Relaxed structures: Fe2CoNi

Biaxial strain was applied to Fe2CoNi in the (100) plane. Positive strain is tensile. Indices refer to the conventional cell of the ordered crystal (P2/m). The atoms and the rest of the lattice relaxed, so that the only stress is the imposed one.

Fe2CoNi (P2/m), spin-polarized, relaxed in PBE (VASP):
{"group": "P2/m", "cell": {"a": 2.452, "b": 3.985, "c": 4.743, "beta": 99.97}, "sites": [["Co", "1a", 0, 0, 0], ["Fe", "2n", 0.2359, 0.5, 0.7524], ["Ni", "1g", 0.5, 0, 0.5]]}

Fe2CoNi (P2/m), -0.8% biaxial strain in the (100) plane, spin-polarized, relaxed in PBE (VASP):
{"group": "P2/m", "cell": {"a": 2.462, "b": 3.953, "c": 4.704, "beta": 99.7}, "sites": [["Co", "1a", 0, 0, 0], ["Fe", "2n", 0.2372, 0.5, 0.7524], ["Ni", "1g", 0.5, 0, 0.5]]}

Fe2CoNi (P2/m), -1.6% biaxial strain in the (100) plane, spin-polarized, relaxed in PBE (VASP):
{"group": "P2/m", "cell": {"a": 2.472, "b": 3.921, "c": 4.666, "beta": 99.48}, "sites": [["Co", "1a", 0, 0, 0], ["Fe", "2n", 0.2385, 0.5, 0.7524], ["Ni", "1g", 0.5, 0, 0.5]]}

Fe2CoNi (P2/m), -2.4% biaxial strain in the (100) plane, spin-polarized, relaxed in PBE (VASP):
{"group": "P2/m", "cell": {"a": 2.483, "b": 3.889, "c": 4.628, "beta": 99.3}, "sites": [["Co", "1a", 0, 0, 0], ["Fe", "2n", 0.2398, 0.5, 0.7525], ["Ni", "1g", 0.5, 0, 0.5]]}

Fe2CoNi (P2/m), -2.4% biaxial strain in the (100) plane, other dimensions held, spin-polarized, relaxed in PBE (VASP):
{"group": "P2/m", "cell": {"a": 2.451, "b": 3.889, "c": 4.628, "beta": 99.73}, "sites": [["Co", "1a", 0, 0, 0], ["Fe", "2n", 0.2382, 0.5, 0.7522], ["Ni", "1g", 0.5, 0, 0.5]]}
